Relaxed structures: In8PAs3Sb4

One point defect at a time was put into In8PAs3Sb4: As vacancy (site 3 of 3); As-on-In antisite (site 8 of 8); Sb vacancy (site 4 of 4). The perfect cell has 32 atoms. Its lattice was held, and the atoms relaxed.

In8PAs3Sb4 (Pm), relaxed in r2SCAN:
{"group": "Pm", "cell": {"a": 6.288, "b": 4.459, "c": 17.888, "beta": 90.01}, "sites": [["As", "1a", 0.2465, 0, 0.8776], ["As", "1a", 0.2543, 0, 0.3744], ["As", "1b", 0.7499, 0.5, 0.7614], ["In", "1a", 0.0168, 0, 0.2526], ["In", "1a", 0.0168, 0, 0.4961], ["In", "1a", 0.9732, 0, 0.9915], ["In", "1a", 0.9876, 0, 0.7599], ["In", "1b", 0.4862, 0.5, 0.3738], ["In", "1b", 0.487, 0.5, 0.8789], ["In", "1b", 0.5182, 0.5, 0.1092], ["In", "1b", 0.5186, 0.5, 0.6378], ["P", "1b", 0.7493, 0.5, 0.9908], ["Sb", "1a", 0.2482, 0, 0.117], ["Sb", "1a", 0.2496, 0, 0.6315], ["Sb", "1b", 0.7487, 0.5, 0.2457], ["Sb", "1b", 0.7492, 0.5, 0.5018]]}

In8PAs3Sb4 (Pm), relaxed in PBEsol:
{"group": "Pm", "cell": {"a": 6.253, "b": 4.438, "c": 17.802, "beta": 90.01}, "sites": [["As", "1a", 0.2469, 0, 0.8778], ["As", "1a", 0.2547, 0, 0.3743], ["As", "1b", 0.7503, 0.5, 0.7616], ["In", "1a", 0.0166, 0, 0.496], ["In", "1a", 0.0166, 0, 0.2526], ["In", "1a", 0.9726, 0, 0.9916], ["In", "1a", 0.9878, 0, 0.7599], ["In", "1b", 0.4866, 0.5, 0.3737], ["In", "1b", 0.4869, 0.5, 0.8791], ["In", "1b", 0.518, 0.5, 0.1089], ["In", "1b", 0.5185, 0.5, 0.638], ["P", "1b", 0.7499, 0.5, 0.9908], ["Sb", "1a", 0.248, 0, 0.117], ["Sb", "1a", 0.2494, 0, 0.6314], ["Sb", "1b", 0.7484, 0.5, 0.2454], ["Sb", "1b", 0.7488, 0.5, 0.5019]]}

In8PAs3Sb4 (Pm), relaxed in r2SCAN+D3(BJ)-ATM:
{"group": "Pm", "cell": {"a": 6.262, "b": 4.44, "c": 17.817, "beta": 90.01}, "sites": [["As", "1a", 0.2466, 0, 0.8776], ["As", "1a", 0.2544, 0, 0.3744], ["As", "1b", 0.75, 0.5, 0.7615], ["In", "1a", 0.017, 0, 0.2526], ["In", "1a", 0.017, 0, 0.4961], ["In", "1a", 0.9729, 0, 0.9915], ["In", "1a", 0.9875, 0, 0.76], ["In", "1b", 0.4863, 0.5, 0.3737], ["In", "1b", 0.4866, 0.5, 0.8789], ["In", "1b", 0.5184, 0.5, 0.1091], ["In", "1b", 0.5189, 0.5, 0.6379], ["P", "1b", 0.7495, 0.5, 0.9907], ["Sb", "1a", 0.248, 0, 0.1169], ["Sb", "1a", 0.2494, 0, 0.6315], ["Sb", "1b", 0.7486, 0.5, 0.2456], ["Sb", "1b", 0.749, 0.5, 0.5018]]}

A neutral As vacancy (site 3 of 3) in In8PAs3Sb4 (Pm), 32-atom cell, relaxed in r2SCAN:
31
Lattice="-6.2883 4.4591 -0.0008 6.2883 4.4591 0.0008 -0.0023 -4.4591 -17.8879" pbc="T T T"
In 3.065 2.23 -16.067
In -3.254 2.23 -15.879
Sb -1.527 0.005 -15.839
Sb 4.761 -0.005 -15.838
Sb 1.604 2.23 -13.583
In -0.11 0.013 -13.366
Sb -4.705 2.23 -13.385
In -0.11 4.446 -13.366
As -1.615 0.013 -11.169
In 3.219 2.23 -11.236
As -1.615 4.446 -11.169
In -3.13 2.23 -10.977
In -0.132 0.002 -8.97
In -0.132 4.458 -8.97
Sb 1.568 2.23 -8.936
Sb -4.734 2.23 -8.535
Sb -1.752 0.192 -6.608
Sb -1.752 4.267 -6.608
In 3.128 2.23 -6.541
In -3.729 2.23 -5.624
In 0.118 0.034 -4.5
In 0.118 4.425 -4.5
As 1.645 2.23 -4.33
In -2.932 2.23 -2.391
As 4.847 4.412 -2.313
As -1.441 4.507 -2.314
In 3.273 2.23 -2.196
P 1.648 6.689 -0.365
P 1.632 2.23 -0.17
In -6.069 4.457 -0.212
In 0.22 4.461 -0.211

A neutral As vacancy (site 3 of 3) in In8PAs3Sb4 (Pm), 32-atom cell, relaxed in PBEsol:
31
Lattice="-6.2527 4.4381 -0.0008 6.2527 4.4381 0.0008 -0.0022 -4.4381 -17.8018" pbc="T T T"
In 3.046 2.219 -16.007
Sb -1.499 0.006 -15.775
Sb 4.753 -0.006 -15.775
In -3.241 2.219 -15.809
Sb 1.61 2.219 -13.526
In -0.12 0.015 -13.301
Sb -4.665 2.219 -13.31
In -0.12 4.423 -13.301
In 3.188 2.219 -11.166
As -1.605 0.012 -11.104
As -1.605 4.426 -11.104
In -3.124 2.219 -10.882
In -0.151 0 -8.891
Sb 1.569 2.219 -8.862
In -0.151 4.438 -8.891
Sb -4.692 2.219 -8.417
Sb -1.8 0.278 -6.577
Sb -1.8 4.16 -6.577
In 3.16 2.219 -6.491
In -3.889 2.219 -5.449
In 0.159 -0.005 -4.545
In 0.159 4.443 -4.545
As 1.633 2.219 -4.32
In -2.878 2.219 -2.392
As -1.403 4.493 -2.35
As 4.85 4.384 -2.35
In 3.269 2.219 -2.209
P 1.657 6.657 -0.383
P 1.635 2.219 -0.181
In -6.021 4.436 -0.246
In 0.232 4.44 -0.245

A neutral As vacancy (site 3 of 3) in In8PAs3Sb4 (Pm), 32-atom cell, relaxed in r2SCAN+D3(BJ)-ATM:
31
Lattice="-6.2616 4.4403 -0.0008 6.2616 4.4403 0.0008 -0.0023 -4.4403 -17.8166" pbc="T T T"
In 3.063 2.22 -15.917
Sb -1.508 0.018 -15.791
Sb 4.753 -0.018 -15.79
In -3.25 2.22 -15.823
Sb 1.583 2.22 -13.484
Sb 1.541 -2.22 -13.368
In -0.142 0.018 -13.306
In -0.142 4.423 -13.306
As -1.651 0.029 -11.131
In 3.178 2.22 -11.139
As -1.651 4.412 -11.131
In -3.174 2.22 -10.979
In -0.23 0.051 -8.901
In -0.23 4.39 -8.901
Sb 1.551 2.22 -8.846
Sb -4.846 2.22 -8.634
Sb -1.782 0.262 -6.518
In 3.171 2.22 -6.479
Sb -1.782 4.179 -6.518
In -4 2.22 -5.808
In 0.3 -0.076 -4.597
In 0.3 4.517 -4.597
As 1.638 2.22 -4.313
As 4.911 4.36 -2.375
As -1.351 4.52 -2.376
In 3.257 2.22 -2.214
In -2.628 2.22 -1.993
P 1.673 6.661 -0.301
P 1.64 2.22 -0.18
In -6.026 4.443 -0.234
In 0.236 4.438 -0.233

A neutral As-on-In antisite (site 8 of 8) in In8PAs3Sb4 (Pm), 32-atom cell, relaxed in r2SCAN:
32
Lattice="-6.2883 4.4591 -0.0008 6.2883 4.4591 0.0008 -0.0023 -4.4591 -17.8879" pbc="T T T"
In -3.238 2.23 -15.892
In 3.016 2.23 -15.941
Sb -1.556 -0.017 -15.784
Sb 4.733 0.017 -15.783
Sb 1.557 2.23 -13.497
Sb -4.692 2.23 -13.42
In -0.119 -0.003 -13.343
In -0.119 4.462 -13.343
As -1.642 -0.029 -11.19
As -3.013 2.23 -11.203
In 3.19 2.23 -11.201
As -1.642 4.488 -11.19
In -0.115 -0.004 -9.038
Sb -4.688 2.23 -8.989
In -0.115 4.463 -9.038
Sb 1.555 2.23 -8.906
Sb -1.561 -0.02 -6.603
Sb -1.561 4.479 -6.603
In -3.23 2.23 -6.526
In 3.013 2.23 -6.47
In 0.082 -0.007 -4.297
As 1.569 2.23 -4.256
In 0.082 4.466 -4.297
As 1.592 6.689 -4.308
In -3.063 2.23 -2.184
As -1.546 4.459 -2.19
As 4.743 4.459 -2.189
In 3.227 2.23 -2.148
P 1.574 6.689 -0.174
P 1.592 2.23 -0.128
In -6.117 4.464 -0.149
In 0.171 4.454 -0.148

A neutral As-on-In antisite (site 8 of 8) in In8PAs3Sb4 (Pm), 32-atom cell, relaxed in PBEsol:
32
Lattice="-6.2527 4.4381 -0.0008 6.2527 4.4381 0.0008 -0.0022 -4.4381 -17.8018" pbc="T T T"
In 3.001 2.219 -15.875
In -3.218 2.219 -15.816
Sb -1.544 -0.018 -15.708
Sb 4.709 0.018 -15.707
Sb -4.665 2.219 -13.356
Sb 1.553 2.219 -13.442
In -0.117 -0.001 -13.279
In -0.117 4.439 -13.279
As -3 2.219 -11.151
As -1.641 -0.019 -11.137
In 3.167 2.219 -11.149
As -1.641 4.457 -11.137
In -0.113 -0.002 -8.997
In -0.113 4.44 -8.997
Sb -4.661 2.219 -8.949
Sb 1.552 2.219 -8.857
Sb -1.55 -0.022 -6.574
Sb -1.55 4.46 -6.574
In -3.211 2.219 -6.498
In 2.997 2.219 -6.43
In 0.081 -0.007 -4.275
In 0.081 4.445 -4.275
As 1.583 6.657 -4.29
As 1.557 2.219 -4.228
In -3.046 2.219 -2.173
As -1.539 4.438 -2.176
As 4.714 4.438 -2.175
In 3.21 2.219 -2.13
P 1.561 6.657 -0.177
P 1.581 2.219 -0.124
In -6.078 4.443 -0.147
In 0.175 4.433 -0.146

A neutral As-on-In antisite (site 8 of 8) in In8PAs3Sb4 (Pm), 32-atom cell, relaxed in r2SCAN+D3(BJ)-ATM:
32
Lattice="-6.2616 4.4403 -0.0008 6.2616 4.4403 0.0008 -0.0023 -4.4403 -17.8166" pbc="T T T"
In 3.001 2.22 -15.879
In -3.225 2.22 -15.829
Sb -1.548 -0.017 -15.722
Sb 4.713 0.017 -15.721
Sb -4.669 2.22 -13.367
Sb 1.55 2.22 -13.445
In -0.119 -0.005 -13.29
In -0.119 4.445 -13.29
As -2.996 2.22 -11.159
In 3.174 2.22 -11.157
As -1.635 -0.031 -11.145
As -1.635 4.471 -11.145
In -0.115 -0.007 -9.002
Sb -4.664 2.22 -8.953
In -0.114 4.447 -9.002
Sb 1.548 2.22 -8.87
Sb -1.553 -0.021 -6.576
Sb -1.553 4.462 -6.576
In -3.217 2.22 -6.5
In 2.997 2.22 -6.442
In 0.082 -0.007 -4.28
In 0.082 4.448 -4.28
As 1.585 6.661 -4.29
As 1.561 2.22 -4.235
In -3.049 2.22 -2.175
As -1.54 4.441 -2.181
As 4.721 4.44 -2.18
In 3.215 2.22 -2.139
P 1.565 6.661 -0.176
P 1.584 2.22 -0.129
In -6.09 4.445 -0.148
In 0.172 4.435 -0.147

A neutral Sb vacancy (site 4 of 4) in In8PAs3Sb4 (Pm), 32-atom cell, spin-polarized, relaxed in r2SCAN:
31
Lattice="-6.2883 4.4591 -0.0008 6.2883 4.4591 0.0008 -0.0023 -4.4591 -17.8879" pbc="T T T"
In 3.014 2.23 -15.993
In -3.228 2.23 -15.904
Sb -1.538 -0.021 -15.741
Sb 4.751 0.021 -15.74
Sb 1.639 2.23 -13.482
Sb -4.608 2.23 -13.37
In -0.049 -0.003 -13.294
In -0.049 4.462 -13.294
In -2.593 2.23 -11.331
In 3.273 2.23 -11.148
As -1.377 -0.106 -10.979
As -1.377 4.566 -10.979
Sb 1.592 2.23 -8.88
In 0.2 -0.251 -8.698
In 0.2 4.71 -8.698
In -3.905 2.23 -7.073
Sb -1.758 0.174 -6.663
Sb -1.758 4.285 -6.663
In 3.098 2.23 -6.471
As 1.418 6.689 -4.487
In -0.058 0.043 -4.357
In -0.058 4.416 -4.357
As 1.516 2.23 -4.307
In -3.19 2.23 -2.326
In 3.155 2.23 -2.192
As -1.629 4.442 -2.204
As 4.659 4.476 -2.204
In 0.121 4.447 -0.168
In -6.167 4.471 -0.169
P 1.53 6.689 -0.226
P 1.565 2.23 -0.126

A neutral Sb vacancy (site 4 of 4) in In8PAs3Sb4 (Pm), 32-atom cell, spin-polarized, relaxed in PBEsol:
31
Lattice="-6.2527 4.4381 -0.0008 6.2527 4.4381 0.0008 -0.0022 -4.4381 -17.8018" pbc="T T T"
In 2.999 2.219 -15.929
In -3.21 2.219 -15.822
Sb -1.525 -0.022 -15.66
Sb 4.727 0.022 -15.66
Sb 1.637 2.219 -13.426
Sb -4.575 2.219 -13.296
In -0.049 -0.001 -13.223
In -0.049 4.439 -13.223
In -2.579 2.219 -11.246
In 3.252 2.219 -11.094
As -1.362 -0.114 -10.91
As -1.362 4.552 -10.91
Sb 1.576 2.219 -8.833
In 0.193 -0.261 -8.644
In 0.193 4.699 -8.644
In -3.917 2.219 -7.096
Sb -1.762 0.195 -6.629
Sb -1.762 4.243 -6.629
In 3.089 2.219 -6.44
As 1.421 6.657 -4.496
In -0.052 0.041 -4.339
As 1.508 2.219 -4.287
In -0.052 4.397 -4.339
In -3.171 2.219 -2.327
In 3.138 2.219 -2.177
As -1.619 4.422 -2.195
As 4.634 4.454 -2.194
In 0.125 4.425 -0.165
In -6.128 4.451 -0.166
P 1.521 6.657 -0.237
P 1.556 2.219 -0.121

A neutral Sb vacancy (site 4 of 4) in In8PAs3Sb4 (Pm), 32-atom cell, spin-polarized, relaxed in r2SCAN+D3(BJ)-ATM:
31
Lattice="-6.2616 4.4403 -0.0008 6.2616 4.4403 0.0008 -0.0023 -4.4403 -17.8166" pbc="T T T"
In 2.999 2.22 -15.936
In -3.219 2.22 -15.828
Sb -1.53 -0.021 -15.676
Sb 4.731 0.021 -15.675
Sb 1.635 2.22 -13.43
Sb -4.585 2.22 -13.295
In -0.053 -0.002 -13.235
In -0.053 4.443 -13.235
In -2.596 2.22 -11.24
In 3.256 2.22 -11.099
As -1.371 -0.109 -10.923
As -1.371 4.549 -10.923
Sb 1.574 2.22 -8.845
In 0.214 -0.272 -8.665
In 0.214 4.712 -8.665
In -3.884 2.22 -7.075
Sb -1.748 0.174 -6.647
Sb -1.748 4.267 -6.647
In 3.081 2.22 -6.448
As 1.417 6.661 -4.493
In -0.058 0.042 -4.345
As 1.509 2.22 -4.287
In -0.058 4.398 -4.345
In -3.178 2.22 -2.333
In 3.143 2.22 -2.181
As -1.623 4.423 -2.198
As 4.639 4.458 -2.197
In 0.121 4.428 -0.168
In -6.141 4.453 -0.169
P 1.523 6.661 -0.236
P 1.558 2.22 -0.12
